Relaxed structures: MgZr2In

In MgZr2In, a fraction x of the Zr atoms was replaced by Hf. Every composition used one cell of 8 atoms with 4 of these sites, and the atoms and the lattice relaxed.

Mg2HfZr3In2 (Fmmm), relaxed in PBEsol:
{"group": "Fmmm", "cell": {"a": 8.693, "b": 8.701, "c": 8.888}, "sites": [["Hf", "4b", 0, 0, 0.5], ["In", "8c", 0, 0.25, 0.25], ["Mg", "8d", 0.25, 0, 0.25], ["Zr", "4a", 0, 0, 0], ["Zr", "8e", 0.25, 0.25, 0]]}

Mg2HfZr3In2 (Fmmm), relaxed in HSE06:
{"group": "Fmmm", "cell": {"a": 8.837, "b": 8.839, "c": 8.88}, "sites": [["Hf", "4b", 0, 0, 0.5], ["In", "8c", 0, 0.25, 0.25], ["Mg", "8d", 0.25, 0, 0.25], ["Zr", "4a", 0, 0, 0], ["Zr", "8e", 0.25, 0.25, 0]]}

MgHfZrIn (Pmmm), relaxed in r2SCAN:
{"group": "Pmmm", "cell": {"a": 4.384, "b": 4.391, "c": 4.474}, "sites": [["Hf", "1g", 0, 0.5, 0.5], ["In", "1f", 0.5, 0.5, 0], ["Mg", "1a", 0, 0, 0], ["Zr", "1d", 0.5, 0, 0.5]]}

MgHfZrIn (Pmmm), relaxed in PBEsol:
{"group": "Pmmm", "cell": {"a": 4.332, "b": 4.338, "c": 4.449}, "sites": [["Hf", "1d", 0.5, 0, 0.5], ["In", "1f", 0.5, 0.5, 0], ["Mg", "1a", 0, 0, 0], ["Zr", "1g", 0, 0.5, 0.5]]}

MgHfZrIn (Pmmm), relaxed in HSE06:
{"group": "Pmmm", "cell": {"a": 4.402, "b": 4.404, "c": 4.453}, "sites": [["Hf", "1g", 0, 0.5, 0.5], ["In", "1f", 0.5, 0.5, 0], ["Mg", "1a", 0, 0, 0], ["Zr", "1d", 0.5, 0, 0.5]]}

Mg2Hf3ZrIn2 (Fmmm), relaxed in PBEsol:
{"group": "Fmmm", "cell": {"a": 8.645, "b": 8.647, "c": 8.899}, "sites": [["Hf", "4b", 0, 0, 0.5], ["Hf", "8e", 0.25, 0.25, 0], ["In", "8d", 0.25, 0, 0.25], ["Mg", "8c", 0, 0.25, 0.25], ["Zr", "4a", 0, 0, 0]]}

Mg2Hf3ZrIn2 (Fmmm), relaxed in HSE06:
{"group": "Fmmm", "cell": {"a": 8.787, "b": 8.793, "c": 8.902}, "sites": [["Hf", "4b", 0, 0, 0.5], ["Hf", "8e", 0.25, 0.25, 0], ["In", "8c", 0, 0.25, 0.25], ["Mg", "8d", 0.25, 0, 0.25], ["Zr", "4a", 0, 0, 0]]}
